Crystal record: GaAl4As2N3 (C2)

GaAl4As2N3 was derived from GaAl4P5 (I-4; itself made from AlP by substitution) by replacing 60% of the P by N in an ordered pattern, then replacing P by As.

Method
We optimised the atoms and lattice with plane-wave r2SCAN in our DFT code, keeping the symmetry. We then ran the hybrid HSE06 (our DFT code) and the hybrid HISS+SOC (our DFT code) on the result. For comparison we relaxed it with PBEsol (our DFT code).

Computing times, on virtual CPUs of a shared Intel Xeon server
Method | k-points | One run
r2SCAN (our DFT code) | 8×8×8 | 2.9 min on 2 CPUs
r2SCAN (VASP) | 8×8×8 | not given
PBEsol (our DFT code) | 8×8×8 | 3 min on 1 CPU
mTASK (VASP) | 8×8×8 | not given
HSE06 (our DFT code) | 4×4×4 | 2.2 min on 1 CPU
HISS+SOC (our DFT code) | 4×4×4 | 5 min on 4 CPUs
One run is the wall time to compute the 10-atom cell from scratch, at fixed geometry with those k-points, plus any analysis of its bands, orbitals and charges, which differs between methods.

HISS is a doubly range-separated hybrid on PBE, with exact exchange only at middle range.

Properties
Property | Method and value
Band gap (eV) | r2SCAN gives 1.40, HSE06 gives 1.75, PBEsol gives 0.88, HISS+SOC gives 2.10
Formation energy (eV/atom) | r2SCAN gives −0.840, PBEsol gives −0.720
Volume per atom (Å³) | r2SCAN gives 14.47, PBEsol gives 14.43
Harmonic-mean electron mass (m_e) | r2SCAN gives 0.327, PBEsol gives 0.299
Harmonic-mean hole mass (m_e) | r2SCAN gives 1.20, PBEsol gives 1.01
Highest TO phonon at Γ (cm⁻¹) | PBEsol gives 633

In r2SCAN the gap is indirect; the valence edge is mainly As p. RPA@r2SCAN in the program VASP has no result, as it didn't converge within the allowed steps.

Stability
At 0 K, PBEsol finds no imaginary vibration at the zone centre.

Structure
The crystal is monoclinic, C2 (No. 5), with a = 10.731 Å, b = 4.872 Å, c = 7.699 Å, β = 134.0°. Its sites are Al 4c (0.3161, 0.038, 0.441), 4c (0.0519, 0.006, 0.737); N 4c (0.1195, 0.247, 0.333), 2b (0, 0.756, 1/2); As 4c (0.1980, 0.754, 0.102); Ga 2a (0, 0.405, 0). Ga has 2 As at 2.39 and 2 N at 2.06 Å.